Computed properties of YPdGa2 (R-3m)

This crystal was modelled from YPdGe2 (R-3m) by replacing Ge by Ga.

r2SCAN: meta-GGA DFT (our DFT code), gave the structure
PBEsol: plane-wave DFT (our DFT code), relaxed for itself

Computing times, on virtual CPUs of a shared AMD EPYC server
Method | k-points | One run
r2SCAN (our DFT code) | 11×11×11 | 44 s on 1 CPU
PBEsol (our DFT code) | 11×11×11 | 31 s on 1 CPU
rSCAN (GPAW) | 11×11×11 | not given
HSE06 (our DFT code) | 9×9×9 | 40 s on 6 CPUs
HSEsol (our DFT code) | 9×9×9 | 35 s on 6 CPUs
One run is the wall time to compute the 4-atom cell from scratch, at fixed geometry with those k-points, plus any analysis of its bands, orbitals and charges, which differs between methods.

The plasma energy is the unscreened one, from the bands' slopes on the Fermi surface, which was sampled on a fine grid of its own, and not on the k-mesh. It is not the plasmon's energy, which is shifted by transitions between bands. Among metals that have been measured, Drude fits to optical data mostly come within 10% of such values for simple and noble metals. They are up to about 40% lower for transition metals and their compounds, and lower still for strongly correlated ones. The mean over directions is a root mean square, and can be far from the value in any one direction: here the values in the basal plane and along c differ by a factor of up to 1.8. The resistivity is only the part that phonons cause in a perfect, ordered crystal, by the Boltzmann equation with harmonic phonons and no thermal expansion. In tests, half of 74 compounds measured 1.1 to 2 times r2SCAN's value, or 1.2 to 2.1 times PBEsol's, in part from their defects. A quarter measured more, carbides often several times as much, and a few about a third less than was computed. The mean over directions is the inverse of the mean conductivity, and is near a polycrystal's value.

The crystal is trigonal (R-3m). Its primitive cell in POSCAR format:
YPdGa2
1.0
-4.2219 0 0
2.1109 -3.6563 0
2.1109 1.2188 5.0086
Ga Y Pd
2 1 1
Direct
0.4317 0.2159 0.6476
0.5683 0.7841 0.3524
0 0 0
0 0.5 0.5

Property | Method and value
Formation energy (eV/atom) | r2SCAN gives −0.778, PBEsol gives −0.757
Volume per atom (Å³) | r2SCAN gives 19.33, PBEsol gives 18.76
Resistivity from phonons at 300 K (mean over directions), in μΩ cm | r2SCAN gives 28.6, PBEsol gives 27.7
Drude plasma energy (mean over directions), in eV | r2SCAN gives 4.77, PBEsol gives 4.80

It has no band gap in r2SCAN. It has none in HSE06 or HSEsol either.

At 0 K, r2SCAN finds no imaginary vibration in a supercell of 256 atoms.